Computed properties of Ta2AgGa5 (P4/mmm)

This crystal was modelled from Ta2AgAl5 (P4/mmm; itself made from W2CuAl5 by substitution) by replacing Al by Ga.

How was it computed?
The geometry is from r2SCAN (500 eV cutoff) under symmetry constraints. Values from the hybrid HSE06, PBEsol and the machine-learned potential SevenNet-0 follow a separate relaxation.

Computing times, on virtual CPUs of a shared AMD EPYC server
Method | k-points | One run
r2SCAN | 10×10×5 | 61 s on 1 CPU
PBEsol | 10×10×5 | 48 s on 1 CPU
r2SCAN+rVV10+SOC | 10×10×5 | 70 s on 2 CPUs
HSE06 | 8×8×4 | 56 s on 6 CPUs
SevenNet-0 | n/a | under 1 s on 1 CPU
One run is the wall time to compute the 8-atom cell from scratch, at fixed geometry with those k-points, plus any analysis of its bands, orbitals and charges, which differs between methods.

A machine-learned potential finds that this structure, once disturbed, distorts and gains at least 36 meV per atom. HSE06 tends to make a metal's bands too wide and its moments too large, so a GGA is often nearer to measurement. The density of states is a broadened average over interpolated bands, and can be 20% or more from the value at the Fermi level itself.

What does the calculation predict?
Property | Method and value
Formation energy (eV/atom) | r2SCAN gives 0.011, HSE06 gives −0.025, PBEsol gives −0.033, SevenNet-0 gives 0.000
Volume per atom (Å³) | r2SCAN gives 16.21, HSE06 gives 16.34, PBEsol gives 16.00, SevenNet-0 gives 16.55
Bulk modulus (GPa) | PBEsol gives 138
Density of states at E_F (states/eV per atom) | r2SCAN gives 0.44, HSE06 gives 0.32, PBEsol gives 0.46
Shear modulus (GPa) | PBEsol gives 66
Debye temperature from elasticity (K) | PBEsol gives 329
Highest phonon at Γ (cm⁻¹) | PBEsol gives 208, SevenNet-0 gives 183

It has no band gap in r2SCAN, and the states at the Fermi level are mainly Ta d and Ga p. It has none in HSE06 either.

What is known of its stability?
At 0 K, PBEsol finds it unstable, with imaginary vibration at the zone centre (down to 44i cm⁻¹).

Where are the atoms?
The crystal is tetragonal (P4/mmm). Its primitive cell in extended XYZ format, in Å:
8
Lattice="3.8593 0 0 0 3.8593 0 0 0 8.7079" pbc="T T T"
Ga 0 1.93 2.243
Ga 1.93 0 6.465
Ga 1.93 0 2.243
Ga 0 1.93 6.465
Ga 1.93 1.93 0
Ag 0 0 4.354
Ta 0 0 0
Ta 1.93 1.93 4.354